Relaxed structures: CdSnAs2

In CdSnAs2, every Cd atom was replaced by Mg, Zn or Pb. Each began in the structure of CdSnAs2, and the atoms and the lattice relaxed within its symmetry.

CdSnAs2 (I-42d), relaxed in revPBE (SIESTA):
{"group": "I-42d", "cell": {"a": 6.3, "c": 12.409}, "sites": [["As", "8d", 0.2468, 0.25, 0.625], ["Cd", "4a", 0, 0, 0], ["Sn", "4b", 0, 0, 0.5]]}

MgSnAs2 (I-42d), relaxed in revPBE (SIESTA):
{"group": "I-42d", "cell": {"a": 6.241, "c": 12.289}, "sites": [["As", "8d", 0.2489, 0.25, 0.125], ["Mg", "4a", 0, 0, 0], ["Sn", "4b", 0, 0, 0.5]]}

ZnSnAs2 (I-42d), relaxed in revPBE (SIESTA):
{"group": "I-42d", "cell": {"a": 6.045, "c": 12.168}, "sites": [["As", "8d", 0.2294, 0.25, 0.125], ["Sn", "4b", 0, 0, 0.5], ["Zn", "4a", 0, 0, 0]]}

MgSnAs2 (I-42d), held on the lattice of CdSnAs2, relaxed in PBEsol (VASP):
{"group": "I-42d", "cell": {"a": 6.109, "c": 12.015}, "sites": [["As", "8d", 0.2497, 0.25, 0.625], ["Mg", "4a", 0, 0, 0], ["Sn", "4b", 0, 0, 0.5]]}

MgSnAs2 (I-42d), held on the lattice of CdSnAs2, relaxed in revPBE (SIESTA):
{"group": "I-42d", "cell": {"a": 6.3, "c": 12.41}, "sites": [["As", "8d", 0.2499, 0.25, 0.625], ["Mg", "4a", 0, 0, 0], ["Sn", "4b", 0, 0, 0.5]]}
